TiVAs2 (Imm2)

This crystal was built from TaVAs2 (Imm2; itself made from TaAs by substitution) by replacing Ta by Ti.

PBEsol: plane-wave DFT (our DFT code), gave the structure
PET-OMat-S: machine-learned potential, relaxed for itself
LAK: meta-GGA DFT (VASP), at the PBEsol geometry

Computing times, on virtual CPUs of a shared Intel Xeon (Granite Rapids) server
Method | k-points | One run
PBEsol (our DFT code) | 10×10×10 | 94 s on 1 CPU
LAK (VASP) | 10×10×10 | not given
PET-OMat-S | n/a | under 1 s on 1 CPU
One run is the wall time to compute the 4-atom cell from scratch, at fixed geometry with those k-points, plus any analysis of its bands, orbitals and charges, which differs between methods.

The density of states is a broadened average over interpolated bands, and can be 20% or more from the value at the Fermi level itself. The Fermi velocity is from interpolated bands, which at times puts it 10 to 20% too low.

The crystal is orthorhombic (Imm2). Its primitive cell in extended XYZ format, in Å:
4
Lattice="0 -3.3745 0 -3.2742 0 0 1.6371 -1.6872 -5.6511" pbc="T T T"
V -1.637 -1.687 -0.004
As 0 -1.687 -1.842
As -1.637 -1.687 -4.748
Ti -1.637 -3.374 -2.841

At 0 K, PET-OMat-S finds no imaginary vibration in a supercell of 16 atoms.

Property | PBEsol | PET-OMat-S | LAK
Formation energy (eV/atom) | −0.692 | −0.614 | n/a
Volume per atom (Å³) | 15.61 | 16.27 | n/a
Bulk modulus (GPa) | n/a | 126 | n/a
Density of states at E_F (states/eV per atom) | 0.90 | n/a | 0.74
Mean Fermi velocity (10⁵ m/s) | 1.8 | n/a | 2.1

It has no band gap in PBEsol, and the states at the Fermi level are mainly V d and Ti d.